Relaxed structures: Fe3CoPd2Ni6

In Fe3CoPd2Ni6, one Fe atom in 6 (next to 9 Ni and 3 Pd) was replaced by Mn, Cu or Ga. All runs used one cell of 24 atoms, in which the atoms and the lattice relaxed.

Fe3CoPd2Ni6 (Pm), spin-polarized, relaxed in r2SCAN:
{"group": "Pm", "cell": {"a": 5.12, "b": 3.568, "c": 8.06, "beta": 107.42}, "sites": [["Co", "1b", 0.5121, 0.5, 0.5067], ["Fe", "1a", 0.0003, 0, 0.987], ["Fe", "1a", 0.3424, 0, 0.6727], ["Fe", "1a", 0.667, 0, 0.3463], ["Ni", "1a", 0.4841, 0, 0.9905], ["Ni", "1a", 0.8397, 0, 0.6692], ["Ni", "1b", 0.0041, 0.5, 0.5125], ["Ni", "1b", 0.1673, 0.5, 0.8315], ["Ni", "1b", 0.328, 0.5, 0.158], ["Ni", "1b", 0.6642, 0.5, 0.8275], ["Pd", "1a", 0.1737, 0, 0.3392], ["Pd", "1b", 0.8172, 0.5, 0.1589]]}

Fe3CoPd2Ni6 (Pm), spin-polarized, relaxed in PBEsol:
{"group": "Pm", "cell": {"a": 5.08, "b": 3.537, "c": 7.997, "beta": 107.61}, "sites": [["Co", "1b", 0.5137, 0.5, 0.507], ["Fe", "1a", 0.0014, 0, 0.9871], ["Fe", "1a", 0.3411, 0, 0.6729], ["Fe", "1a", 0.666, 0, 0.3454], ["Ni", "1a", 0.4842, 0, 0.9904], ["Ni", "1a", 0.8368, 0, 0.6684], ["Ni", "1b", 0.0032, 0.5, 0.5121], ["Ni", "1b", 0.1671, 0.5, 0.8322], ["Ni", "1b", 0.329, 0.5, 0.1591], ["Ni", "1b", 0.6641, 0.5, 0.8267], ["Pd", "1a", 0.1749, 0, 0.3401], ["Pd", "1b", 0.8184, 0.5, 0.1586]]}

Mn substituting for Fe (next to 9 Ni and 3 Pd) in Fe3CoPd2Ni6 (Pm), 1 in 6, spin-polarized, relaxed in r2SCAN:
24
Lattice="-5.1311 3.5784 0.0469 -5.1311 -3.5784 0.0469 2.4952 0 7.6657" pbc="T T T"
Ni -6.427 -1.772 1.291
Pd -3.795 -1.776 1.267
Ni -6.427 1.772 1.291
Pd -3.795 1.776 1.267
Pd -0.039 0 2.619
Fe -7.69 0 2.723
Pd -5.175 0 2.667
Fe -2.55 0 2.679
Co -1.364 -1.787 3.905
Co -1.364 1.787 3.905
Ni -3.871 -1.784 3.973
Ni -3.871 1.784 3.973
Ni -7.771 0 5.186
Fe -5.221 0 5.229
Ni -2.641 0 5.165
Fe -0.066 0 5.176
Ni -3.927 -1.772 6.418
Ni -1.335 -1.77 6.364
Ni -3.927 1.772 6.418
Ni -1.335 1.77 6.364
Fe -2.671 0 7.614
Ni -0.031 0 7.613
Mn -7.79 0 7.665
Ni -5.134 0 7.672

Mn substituting for Fe (next to 9 Ni and 3 Pd) in Fe3CoPd2Ni6 (Pm), 1 in 6, spin-polarized, relaxed in PBEsol:
24
Lattice="-5.0841 3.5444 0.0374 -5.0841 -3.5444 0.0374 2.4858 0 7.6069" pbc="T T T"
Pd -3.766 -1.763 1.245
Pd -3.766 1.763 1.245
Ni -6.369 -1.76 1.273
Ni -6.369 1.76 1.273
Pd -5.128 0 2.641
Fe -2.522 0 2.648
Pd -0.04 0 2.601
Fe -7.612 0 2.682
Ni -3.826 -1.769 3.932
Co -1.353 -1.77 3.873
Ni -3.826 1.769 3.932
Co -1.353 1.77 3.873
Ni -7.677 0 5.129
Ni -2.592 0 5.11
Fe -0.052 0 5.135
Fe -5.153 0 5.176
Ni -1.313 -1.759 6.306
Ni -1.313 1.759 6.306
Ni -3.874 -1.759 6.365
Ni -3.874 1.759 6.365
Fe -2.637 0 7.547
Mn -7.711 0 7.587
Ni -5.078 0 7.597
Ni -0.014 0 7.552

Mn substituting for Fe (next to 9 Ni and 3 Pd) in Fe3CoPd2Ni6 (Pm), 1 in 6, spin-polarized, relaxed in HSE06:
24
Lattice="-5.1788 3.6614 0.0278 -5.1788 -3.6614 0.0278 2.5477 0 7.7631" pbc="T T T"
Ni -6.443 -1.813 1.258
Pd -3.804 -1.796 1.31
Ni -6.443 1.813 1.258
Pd -3.804 1.796 1.31
Pd -0.063 0 2.646
Fe -7.821 0 2.7
Pd -5.26 0 2.695
Fe -2.625 0 2.723
Ni -3.903 -1.84 3.954
Co -1.357 -1.821 3.966
Ni -3.903 1.84 3.954
Co -1.357 1.821 3.966
Ni -7.817 0 5.187
Ni -2.664 0 5.212
Fe -5.253 0 5.304
Fe -0.076 0 5.268
Ni -3.951 -1.802 6.449
Ni -3.951 1.802 6.449
Ni -1.305 -1.811 6.456
Ni -1.305 1.811 6.456
Mn -7.782 0 7.713
Fe -2.61 0 7.657
Ni 0.025 0 7.695
Ni -5.152 0 7.766

Cu substituting for Fe (next to 9 Ni and 3 Pd) in Fe3CoPd2Ni6 (Pm), 1 in 6, spin-polarized, relaxed in r2SCAN:
24
Lattice="-5.1181 3.5726 0.0498 -5.1181 -3.5726 0.0498 2.4842 0 7.6394" pbc="T T T"
Ni -6.407 -1.779 1.285
Pd -3.789 -1.784 1.255
Ni -6.407 1.779 1.285
Pd -3.789 1.784 1.255
Pd -0.048 0 2.602
Fe -7.669 0 2.727
Pd -5.163 0 2.657
Fe -2.563 0 2.653
Co -1.363 -1.785 3.896
Co -1.363 1.785 3.896
Ni -3.863 -1.782 3.967
Ni -3.863 1.782 3.967
Ni -2.638 0 5.148
Ni -7.75 0 5.194
Fe -5.189 0 5.221
Fe -0.085 0 5.155
Ni -1.343 -1.781 6.345
Ni -1.343 1.781 6.345
Ni -3.917 -1.778 6.408
Ni -3.917 1.778 6.408
Cu -7.773 0 7.649
Fe -2.665 0 7.586
Ni -0.026 0 7.588
Ni -5.125 0 7.652

Cu substituting for Fe (next to 9 Ni and 3 Pd) in Fe3CoPd2Ni6 (Pm), 1 in 6, spin-polarized, relaxed in PBEsol:
24
Lattice="-5.075 3.5405 0.0375 -5.075 -3.5405 0.0375 2.4811 0 7.5878" pbc="T T T"
Pd -3.766 -1.767 1.238
Pd -3.766 1.767 1.238
Ni -6.361 -1.758 1.276
Ni -6.361 1.758 1.276
Pd -5.119 0 2.636
Fe -2.533 0 2.621
Pd -0.047 0 2.594
Fe -7.598 0 2.677
Ni -3.818 -1.766 3.924
Co -1.35 -1.769 3.865
Ni -3.818 1.766 3.924
Co -1.35 1.769 3.865
Ni -7.657 0 5.116
Ni -2.585 0 5.093
Fe -0.062 0 5.118
Fe -5.123 0 5.173
Ni -1.31 -1.759 6.287
Ni -1.31 1.759 6.287
Ni -3.865 -1.759 6.353
Ni -3.865 1.759 6.353
Fe -2.63 0 7.526
Ni -0.015 0 7.535
Cu -7.691 0 7.572
Ni -5.065 0 7.583

Cu substituting for Fe (next to 9 Ni and 3 Pd) in Fe3CoPd2Ni6 (Pm), 1 in 6, spin-polarized, relaxed in HSE06:
24
Lattice="-5.139 3.6845 0.0357 -5.139 -3.6845 0.0357 2.5163 0 7.737" pbc="T T T"
Ni -6.408 -1.857 1.273
Pd -3.796 -1.842 1.287
Pd -3.796 1.842 1.287
Ni -6.408 1.857 1.273
Pd -0.092 0 2.609
Pd -5.235 0 2.671
Fe -2.639 0 2.672
Fe -7.774 0 2.775
Co -1.358 -1.825 3.945
Co -1.358 1.825 3.945
Ni -3.906 -1.812 3.981
Ni -3.906 1.812 3.981
Ni -7.771 0 5.223
Ni -2.623 0 5.189
Fe -0.005 0 5.198
Fe -5.218 0 5.285
Ni -1.303 -1.832 6.444
Ni -1.303 1.832 6.444
Ni -3.877 -1.829 6.452
Ni -3.877 1.829 6.452
Cu -7.741 0 7.709
Ni -5.097 0 7.749
Fe -2.604 0 7.661
Ni -0.009 0 7.669

Ga substituting for Fe (next to 9 Ni and 3 Pd) in Fe3CoPd2Ni6 (Pm), 1 in 6, spin-polarized, relaxed in r2SCAN:
24
Lattice="-5.1234 3.5764 0.0547 -5.1234 -3.5764 0.0547 2.4798 0 7.6727" pbc="T T T"
Ni -6.428 -1.77 1.307
Pd -3.802 -1.788 1.262
Ni -6.428 1.77 1.307
Pd -3.802 1.788 1.262
Pd -0.053 0 2.628
Pd -5.17 0 2.674
Fe -2.571 0 2.685
Fe -7.68 0 2.752
Co -1.369 -1.79 3.914
Co -1.369 1.79 3.914
Ni -3.869 -1.786 3.988
Ni -3.869 1.786 3.988
Ni -7.763 0 5.219
Fe -5.194 0 5.236
Ni -2.642 0 5.174
Fe -0.09 0 5.173
Ni -3.925 -1.776 6.438
Ni -1.333 -1.772 6.369
Ni -3.925 1.776 6.438
Ni -1.333 1.772 6.369
Fe -2.675 0 7.625
Ni -0.037 0 7.626
Ga -7.79 0 7.695
Ni -5.129 0 7.685

Ga substituting for Fe (next to 9 Ni and 3 Pd) in Fe3CoPd2Ni6 (Pm), 1 in 6, spin-polarized, relaxed in PBEsol:
24
Lattice="-5.0888 3.5438 0.0477 -5.0888 -3.5438 0.0477 2.4727 0 7.6056" pbc="T T T"
Pd -3.783 -1.772 1.247
Pd -3.783 1.772 1.247
Ni -6.391 -1.751 1.301
Ni -6.391 1.751 1.301
Pd -0.054 0 2.616
Fe -7.622 0 2.707
Pd -5.136 0 2.653
Fe -2.546 0 2.651
Ni -3.835 -1.77 3.942
Co -1.363 -1.774 3.876
Ni -3.835 1.77 3.942
Co -1.363 1.774 3.876
Ni -7.689 0 5.143
Ni -2.6 0 5.115
Fe -0.073 0 5.13
Fe -5.146 0 5.184
Ni -1.312 -1.753 6.302
Ni -1.312 1.753 6.302
Ni -3.889 -1.756 6.376
Ni -3.889 1.756 6.376
Ga -7.732 0 7.613
Ni -5.082 0 7.607
Fe -2.651 0 7.553
Ni -0.036 0 7.561

Ga substituting for Fe (next to 9 Ni and 3 Pd) in Fe3CoPd2Ni6 (Pm), 1 in 6, spin-polarized, relaxed in HSE06:
24
Lattice="-5.1746 3.6577 0.0237 -5.1746 -3.6577 0.0237 2.5518 0 7.7537" pbc="T T T"
Ni -6.442 -1.814 1.249
Ni -6.442 1.814 1.249
Pd -3.806 -1.805 1.292
Pd -3.806 1.805 1.292
Pd -0.068 0 2.634
Fe -7.809 0 2.707
Pd -5.257 0 2.682
Fe -2.64 0 2.718
Ni -3.901 -1.843 3.947
Ni -3.901 1.843 3.947
Co -1.356 -1.82 3.96
Co -1.356 1.82 3.96
Ni -7.8 0 5.212
Ni -2.657 0 5.202
Fe -0.08 0 5.242
Fe -5.214 0 5.275
Ni -3.945 -1.801 6.442
Ni -1.297 -1.818 6.444
Ni -3.945 1.801 6.442
Ni -1.297 1.818 6.444
Fe -2.6 0 7.641
Ga -7.757 0 7.717
Ni -5.138 0 7.745
Ni 0.048 0 7.679
